Orthorhombic SrCaIr2In8 from first principles

This crystal was built from SrIrIn4 (Pmma) by replacing 50% of the Sr by Ca in an ordered pattern.

Method
The geometry is from r2SCAN (VASP, 450 eV cutoff) under symmetry constraints. Values from PBEsol (VASP), the machine-learned potential PET-MAD-S 1.6 and vdW-DF2 (VASP) follow a separate relaxation.

Computing times, on virtual CPUs of a shared Intel Xeon server
Method | k-points | One run
r2SCAN (VASP) | 4×8×5 | not given
r2SCAN (GPAW) | 4×8×5 | 4.9 min on 8 CPUs
PBEsol (VASP) | 4×8×5 | not given
vdW-DF2 (VASP) | 4×8×5 | not given
r2SCAN+rVV10 (VASP) | 4×8×5 | not given
PET-MAD-S 1.6 | n/a | under 1 s on 1 CPU
One run is the wall time to compute the 12-atom cell from scratch, at fixed geometry with those k-points, plus any analysis of its bands, orbitals and charges, which differs between methods.

vdW-DF2 is the second nonlocal van der Waals functional, made for molecules. The density of states is a broadened average over interpolated bands, and can be 20% or more from the value at the Fermi level itself.

Structure
The crystal is orthorhombic (Pmm2). Its primitive cell in extended XYZ format, in Å:
12
Lattice="8.6989 0 0 0 4.3226 0 0 0 7.5819" pbc="T T T"
Ca 2.175 0 3.047
Sr 6.524 0 4.594
In 0.03 0 0.013
In 4.319 0 0.013
In 2.175 2.161 0.501
In 6.524 2.161 7.134
In 0.59 2.161 5.203
In 8.143 2.161 2.346
In 3.76 2.161 5.203
In 4.905 2.161 2.346
Ir 2.175 0 6.087
Ir 6.524 0 1.422

Stability
At 0 K, PET-MAD-S 1.6 finds no imaginary vibration in a supercell of 24 atoms.

Properties
Method | Formation energy (eV/atom) | Volume per atom (Å³) | Bulk modulus (GPa) | Density of states within 0.4 eV of E_F (states/eV per atom)
r2SCAN | −0.473 | 23.76 | n/a | 0.27
PBEsol | −0.381 | 23.15 | n/a | 0.28
PET-MAD-S 1.6 | −0.476 | 23.66 | 67 | n/a
vdW-DF2 | −0.275 | 26.98 | n/a | 0.40

It has no band gap in r2SCAN, and the states at the Fermi level are mainly In p and Ir d.